Relaxed structures: Y5NiSe4

In Y5NiSe4, one Se atom in 12 was replaced by C, S or Br. All runs used one cell of 30 atoms, in which the atoms and the lattice relaxed.

C substituting for Se in Y5NiSe4 (I4/m), 1 in 12, relaxed in r2SCAN:
30
Lattice="0.0453 9.0006 0 8.9984 0.0453 0 -4.5219 -4.523 -8.6345" pbc="T T T"
Y 1.961 5.382 -6.081
Y 5.335 -1.941 -5.778
Se 2.732 -0.821 -5.764
Y 3.642 1.988 -5.79
Y -1.994 3.625 -5.757
Ni 4.509 4.523 -5.766
Se -0.876 -2.76 -5.738
Y -0.005 0.005 -5.708
Se -2.736 0.819 -5.72
Se 0.839 2.767 -5.743
Y 2.482 -0.853 -2.878
Ni -0.013 0 -2.869
Se 3.646 1.763 -2.896
Y 0.859 2.537 -2.857
Se 7.254 3.702 -2.871
Y 4.517 4.528 -2.926
Se 1.786 5.342 -2.914
Se 5.361 7.29 -2.892
Y -0.835 6.466 -2.844
Y 6.438 0.905 -2.553
Y 8.728 0.128 0
C 6.241 0.897 0
Y 3.931 1.835 0
Se 0.96 2.732 0
Y 6.955 3.464 0
Ni 4.584 4.541 0
Y 2.193 5.306 0
Se 8.184 6.202 0
Y 5.518 7.441 0
Se 2.717 8.169 0

C substituting for Se in Y5NiSe4 (I4/m), 1 in 12, relaxed in PBEsol:
30
Lattice="0.0316 8.8714 0 8.8841 0.0316 0 -4.4578 -4.4515 -8.4892" pbc="T T T"
Y 1.902 5.311 -5.958
Se -0.854 -2.708 -5.651
Y 5.292 -1.88 -5.667
Se 2.692 -0.818 -5.665
Y 3.57 1.911 -5.687
Se 0.83 2.708 -5.659
Y -1.91 3.55 -5.667
Y -0.01 0.002 -5.633
Se -2.707 0.811 -5.598
Ni 4.454 4.447 -5.649
Y 4.447 4.454 -2.857
Se 1.751 5.262 -2.891
Y 2.516 -0.87 -2.822
Ni -0.003 -0.005 -2.84
Se 3.604 1.743 -2.839
Y 0.866 2.54 -2.822
Se 7.15 3.633 -2.824
Y -0.856 6.331 -2.802
Se 5.288 7.16 -2.83
Y 6.328 0.891 -2.531
Y 8.617 0.086 0
C 6.185 0.887 0
Y 3.87 1.827 0
Se 0.95 2.664 0
Y 6.967 3.334 0
Ni 4.516 4.513 0
Y 2.006 5.283 0
Se 8.055 6.104 0
Y 5.42 7.351 0
Se 2.649 8.086 0

C substituting for Se in Y5NiSe4 (I4/m), 1 in 12, relaxed in HSE06:
30
Lattice="0.107 9.0354 0 8.9059 0.1076 0 -4.5064 -4.5715 -8.6521" pbc="T T T"
Y 2.08 5.372 -6.081
Se -0.867 -2.801 -5.751
Y 5.309 -1.841 -5.789
Se 2.69 -0.824 -5.765
Y -0.005 0.008 -5.75
Y 3.574 1.955 -5.798
Se 0.826 2.806 -5.758
Y -2.066 3.676 -5.775
Ni 4.485 4.576 -5.785
Se -2.697 0.827 -5.722
Y 2.333 -0.788 -2.877
Ni -0.022 0.005 -2.867
Se 3.639 1.771 -2.901
Y 0.909 2.623 -2.863
Se 7.197 3.747 -2.888
Y 4.502 4.579 -2.902
Se 1.81 5.398 -2.93
Y -0.826 6.419 -2.854
Se 5.333 7.378 -2.895
Y 6.479 0.908 -2.571
Y 8.643 0.199 0
C 6.218 0.883 0
Y 3.92 1.842 0
Se 0.975 2.772 0
Y 6.884 3.573 0
Ni 4.568 4.567 0
Y 2.232 5.338 0
Se 8.15 6.254 0
Y 5.523 7.521 0
Se 2.729 8.224 0

S substituting for Se in Y5NiSe4 (I4/m), 1 in 12, relaxed in r2SCAN:
30
Lattice="0.0152 9.0602 0 9.044 0.0152 0 -4.5296 -4.5377 -8.6651" pbc="T T T"
Se -0.845 -2.78 -5.776
Y 5.371 -2.007 -5.784
Se 2.765 -0.833 -5.782
Y 0.001 0.003 -5.769
Se -2.764 0.831 -5.765
Y 3.669 2.022 -5.783
Se 0.838 2.781 -5.773
Y -2.014 3.667 -5.775
Ni 4.519 4.54 -5.786
Y 2.011 5.393 -5.836
Y 2.5 -0.856 -2.89
Ni -0.01 0.002 -2.879
Se 3.685 1.758 -2.889
Y 0.857 2.515 -2.881
Se 7.294 3.705 -2.883
Y 4.531 4.54 -2.896
Se 1.765 5.369 -2.9
Y -0.845 6.544 -2.882
Se 5.368 7.319 -2.892
Y 6.525 0.87 -2.829
Y 8.988 0.025 0
S 6.28 0.874 0
Y 3.715 1.964 0
Se 0.859 2.772 0
Y 6.994 3.661 0
Ni 4.546 4.545 0
Y 2.083 5.368 0
Se 8.227 6.276 0
Y 5.424 7.144 0
Se 2.768 8.222 0

S substituting for Se in Y5NiSe4 (I4/m), 1 in 12, relaxed in PBEsol:
30
Lattice="0.0079 8.9118 0 8.9123 0.0079 0 -4.4601 -4.4598 -8.5412" pbc="T T T"
Y 1.928 5.325 -5.762
Se -0.831 -2.723 -5.695
Y 5.318 -1.929 -5.697
Se 2.72 -0.822 -5.696
Y 0.001 0.002 -5.697
Se -2.719 0.82 -5.675
Y 3.59 1.936 -5.698
Se 0.822 2.723 -5.694
Y -1.938 3.585 -5.692
Ni 4.451 4.461 -5.697
Se 1.741 5.28 -2.866
Y 2.514 -0.867 -2.849
Ni -0.009 0.001 -2.844
Y 6.38 0.873 -2.779
Se 3.629 1.736 -2.846
Y 0.866 2.523 -2.844
Se 7.18 3.637 -2.845
Y 4.461 4.461 -2.845
Y -0.863 6.388 -2.843
Se 5.282 7.183 -2.848
Y 8.851 0.014 0
S 6.197 0.848 0
Y 3.653 1.908 0
Se 0.858 2.709 0
Y 6.981 3.544 0
Ni 4.479 4.474 0
Y 1.958 5.318 0
Se 8.091 6.172 0
Y 5.354 7.071 0
Se 2.708 8.097 0

S substituting for Se in Y5NiSe4 (I4/m), 1 in 12, relaxed in HSE06:
30
Lattice="0.0195 9.0228 0 9.005 0.0195 0 -4.5122 -4.5211 -8.6614" pbc="T T T"
Se -0.845 -2.772 -5.764
Y 5.341 -2.005 -5.79
Se 2.752 -0.812 -5.792
Se -2.752 0.81 -5.776
Y 3.66 2.024 -5.789
Se 0.838 2.774 -5.76
Y -1.966 3.634 -5.769
Ni 4.503 4.523 -5.803
Y 1.971 5.389 -5.832
Y 0.001 0.003 -5.737
Y 2.526 -0.868 -2.892
Ni -0.01 0.002 -2.858
Se 3.668 1.749 -2.898
Y 0.848 2.496 -2.871
Se 7.264 3.709 -2.87
Y 4.513 4.524 -2.925
Se 1.76 5.331 -2.885
Y -0.833 6.525 -2.872
Se 5.35 7.295 -2.902
Y 6.463 0.887 -2.83
Y 8.948 0.034 0
S 6.241 0.889 0
Y 3.667 1.9 0
Se 0.851 2.772 0
Y 6.878 3.679 0
Ni 4.529 4.525 0
Y 2.169 5.316 0
Se 8.201 6.244 0
Y 5.44 7.179 0
Se 2.762 8.166 0

Br substituting for Se in Y5NiSe4 (I4/m), 1 in 12, relaxed in r2SCAN:
30
Lattice="-0.0241 9.0997 0 9.1047 -0.024 0 -4.5403 -4.5378 -8.6879" pbc="T T T"
Se -0.813 -2.783 -5.806
Y 5.412 -2.052 -5.787
Se 2.797 -0.849 -5.79
Y 0.003 -0.006 -5.779
Se -2.798 0.849 -5.807
Y 3.69 2.033 -5.788
Se 0.837 2.793 -5.814
Y -2.034 3.706 -5.797
Ni 4.534 4.546 -5.813
Y 2.036 5.404 -5.705
Y 6.601 0.842 -2.983
Y 2.53 -0.855 -2.891
Ni -0.006 0.009 -2.875
Se 3.727 1.755 -2.882
Y 0.848 2.51 -2.901
Se 7.337 3.689 -2.898
Y 4.543 4.532 -2.909
Se 1.742 5.387 -2.881
Y -0.874 6.595 -2.9
Se 5.377 7.33 -2.874
Br 6.272 0.774 0
Y 3.641 2.129 0
Se 0.823 2.788 0
Y 7.132 3.717 0
Ni 4.527 4.495 0
Y 1.943 5.429 0
Se 8.216 6.334 0
Y 5.323 6.854 0
Se 2.818 8.274 0
Y 0.058 9.09 0

Br substituting for Se in Y5NiSe4 (I4/m), 1 in 12, relaxed in PBEsol:
30
Lattice="-0.0169 8.9528 0 8.9458 -0.0169 0 -4.4645 -4.468 -8.574" pbc="T T T"
Se -0.807 -2.732 -5.727
Y 5.344 -1.959 -5.712
Se 2.74 -0.832 -5.715
Y 0.004 -0.002 -5.715
Se -2.738 0.836 -5.733
Y 3.601 1.946 -5.711
Se 0.825 2.748 -5.734
Y -1.949 3.619 -5.717
Ni 4.455 4.478 -5.737
Y 1.951 5.351 -5.633
Y 2.532 -0.866 -2.857
Y 6.432 0.866 -2.941
Y 0.863 2.525 -2.862
Se 7.204 3.636 -2.86
Y 4.469 4.465 -2.859
Y -0.88 6.431 -2.863
Ni -0.01 0.01 -2.837
Se 3.657 1.736 -2.847
Se 1.726 5.304 -2.841
Se 5.29 7.216 -2.84
Br 6.179 0.758 0
Y 3.547 2.009 0
Se 0.808 2.738 0
Y 7.037 3.643 0
Ni 4.455 4.424 0
Y 1.891 5.357 0
Se 8.092 6.241 0
Y 5.274 6.816 0
Se 2.763 8.138 0
Y 0.055 8.947 0

Br substituting for Se in Y5NiSe4 (I4/m), 1 in 12, relaxed in HSE06:
30
Lattice="-0.031 9.0438 0 9.0818 -0.0309 0 -4.5254 -4.5064 -8.6783" pbc="T T T"
Se -0.803 -2.765 -5.805
Y 5.404 -2.037 -5.779
Se 2.797 -0.836 -5.781
Se -2.799 0.836 -5.799
Y 3.675 2.01 -5.784
Se 0.828 2.774 -5.816
Y -2.013 3.674 -5.796
Ni 4.518 4.516 -5.817
Y 0.003 -0.007 -5.747
Y 2.009 5.38 -5.701
Y 6.566 0.842 -2.977
Y 2.543 -0.863 -2.882
Ni -0.007 0.009 -2.861
Se 3.722 1.741 -2.874
Y 0.848 2.501 -2.899
Se 7.323 3.67 -2.898
Y 4.528 4.5 -2.931
Se 1.726 5.343 -2.879
Y -0.882 6.547 -2.895
Se 5.353 7.28 -2.862
Br 6.238 0.763 0
Y 3.645 2.15 0
Se 0.838 2.776 0
Y 7.158 3.668 0
Ni 4.51 4.455 0
Y 1.887 5.422 0
Se 8.172 6.293 0
Y 5.287 6.759 0
Se 2.822 8.225 0
Y 0.056 9.038 0
